Relaxed structures: WMo2

In WMo2, every Mo atom was replaced by Nb or Ta. Each began in the structure of WMo2, and the atoms and the lattice relaxed within its symmetry.

WMo2 (P-3m1), relaxed in BLYP (Quantum ESPRESSO):
{"group": "P-3m1", "cell": {"a": 4.535, "c": 2.778}, "sites": [["Mo", "2d", "1/3", "2/3", 0.1662], ["W", "1b", 0, 0, 0.5]]}

WNb2 (P-3m1), relaxed in PBEsol (our DFT code):
{"group": "P-3m1", "cell": {"a": 4.557, "c": 2.795}, "sites": [["Nb", "2d", "1/3", "2/3", 0.1646], ["W", "1b", 0, 0, 0.5]]}

WNb2 (P-3m1), relaxed in BLYP (Quantum ESPRESSO):
{"group": "P-3m1", "cell": {"a": 4.664, "c": 2.858}, "sites": [["Nb", "2d", "1/3", "2/3", 0.1685], ["W", "1b", 0, 0, 0.5]]}

WTa2 (P-3m1), relaxed in PBEsol (our DFT code):
{"group": "P-3m1", "cell": {"a": 4.553, "c": 2.82}, "sites": [["Ta", "2d", "1/3", "2/3", 0.1796], ["W", "1b", 0, 0, 0.5]]}

WTa2 (P-3m1), relaxed in BLYP (Quantum ESPRESSO):
{"group": "P-3m1", "cell": {"a": 4.644, "c": 2.895}, "sites": [["Ta", "2d", "1/3", "2/3", 0.184], ["W", "1b", 0, 0, 0.5]]}

WNb2 (P-3m1), held on the lattice of WMo2, relaxed in PBEsol (our DFT code):
{"group": "P-3m1", "cell": {"a": 4.437, "c": 2.717}, "sites": [["Nb", "2d", "1/3", "2/3", 0.1609], ["W", "1b", 0, 0, 0.5]]}

WNb2 (P-3m1), held on the lattice of WMo2, relaxed in BLYP (Quantum ESPRESSO):
{"group": "P-3m1", "cell": {"a": 4.535, "c": 2.778}, "sites": [["Nb", "2d", "1/3", "2/3", 0.1642], ["W", "1b", 0, 0, 0.5]]}

WNb2 (P-3m1), held on the lattice of WMo2, relaxed in LDA (SIESTA):
{"group": "P-3m1", "cell": {"a": 4.42, "c": 2.705}, "sites": [["Nb", "2d", "1/3", "2/3", 0.1614], ["W", "1b", 0, 0, 0.5]]}
